Ca5MgSSe5 (Cm)

Ca5MgSSe5 was derived from Mg6SSe5 (C2/m) by replacing 83.3% of the Mg by Ca in an ordered pattern.

Method
r2SCAN: meta-GGA DFT (our DFT code), gave the structure
G0W0@HSE06: many-body GW (VASP), at the r2SCAN geometry
PBEsol: plane-wave DFT (our DFT code), relaxed for itself

Computing times, on virtual CPUs of a shared AMD EPYC server
Method | k-points | One run
r2SCAN (our DFT code) | 5×5×4 | 2.3 min on 1 CPU
PBEsol (our DFT code) | 5×5×4 | 96 s on 1 CPU
HLE17 (VASP) | 5×5×4 | not given
HSE06 (our DFT code) | 3×3×2 | 50 s on 2 CPUs
G0W0@HSE06 (VASP) | 2×2×2 | not given
evGW@r2SCAN (VASP) | 2×2×2 | not given
One run is the wall time to compute the 12-atom cell from scratch, at fixed geometry with those k-points, plus any analysis of its bands, orbitals and charges, which differs between methods.

The G0W0@HSE06 gap is rough, as its basis and k-mesh aren't fully converged. The formation energy's elemental references include the S8 molecule.

Structure
The crystal is monoclinic (Cm). Its primitive cell in POSCAR format:
Ca5MgSSe5
1.0
3.5716 -6.1768 -0.0054
3.5716 6.1768 -0.0054
-2.3931 0 6.7263
Ca Mg S Se
5 1 1 5
Direct
0.2546 0.2546 0.7475
0.9109 0.5815 0.7464
0.0915 0.4175 0.2525
0.4175 0.0915 0.2525
0.5815 0.9109 0.7464
0.742 0.742 0.2549
0.5084 0.5084 0.4931
0.9922 0.9922 0.0059
0.6706 0.3464 0.007
0.3464 0.6706 0.007
0.8309 0.1536 0.4934
0.1536 0.8309 0.4934

Properties
Band gap (eV): r2SCAN gives 2.66, G0W0@HSE06 gives 4.06, PBEsol gives 2.03
Formation energy (eV/atom): r2SCAN gives −2.184, PBEsol gives −1.928
Volume per atom (Å³): r2SCAN gives 24.72, PBEsol gives 23.97
Mean static permittivity: r2SCAN gives 13.5, PBEsol gives 13.8

In r2SCAN the gap is indirect; the valence edge is mainly Se p; the conduction edge is mainly Ca d. evGW@r2SCAN tends to overestimate gaps. The self-consistent evGW@r2SCAN in the program VASP gives a band gap of 4.45 eV.

Stability
At 0 K, r2SCAN finds no imaginary vibration at the zone centre. Its r2SCAN energy of mixing from Mg6SSe5 and Ca6SSe5 in the C2/m structure is +20 meV/atom.